Computed properties of Mo2Ir3Zn (P4/mmm)

This crystal was modelled from W2Ir3Zn (P4/mmm) by replacing W by Mn, then replacing Mn by Mo.

Method
VASP relaxed the cell in PBEsol, with PBE PAW potentials (Zn, Mo_sv, Ir), a 500 eV cutoff, Gaussian smearing of 0.1 eV. A copy was also relaxed with the machine-learned potential MACE-MPA-0.

Computing times, on virtual CPUs of a shared AMD EPYC server
Method | k-points | One run
PBEsol (VASP) | 15×15×4 | not given
OFR2 (VASP) | 15×15×4 | not given
r2SCAN (GPAW) | 15×15×4 | 2.9 min on 8 CPUs
MACE-MPA-0 | n/a | under 1 s on 1 CPU
One run is the wall time to compute the 6-atom cell from scratch, at fixed geometry with those k-points, plus any analysis of its bands, orbitals and charges, which differs between methods.

The density of states is a broadened average over interpolated bands, and can be 20% or more from the value at the Fermi level itself.

Structure
The crystal is tetragonal (P4/mmm). Its primitive cell in fractional coordinates:
a, b, c = 2.776, 2.776, 11.087 Å; α, β, γ = 90°, 90°, 90°
Zn 0 0 0.5
Mo 0 0 0.1743
Mo 0 0 0.8257
Ir 0.5 0.5 0
Ir 0.5 0.5 0.3377
Ir 0.5 0.5 0.6623

Stability
At 0 K, MACE-MPA-0 finds no imaginary vibration in a supercell of 24 atoms.

Properties
Property | PBEsol | MACE-MPA-0
Formation energy (eV/atom) | −0.310 | −0.295
Volume per atom (Å³) | 14.24 | 14.70
Bulk modulus (GPa) | n/a | 275
Density of states at E_F (states/eV per atom) | 0.55 | n/a

It has no band gap in PBEsol, and the states at the Fermi level are mainly Ir d and Mo d. r2SCAN in the program VASP has no result, as it relaxes the parent to another structure.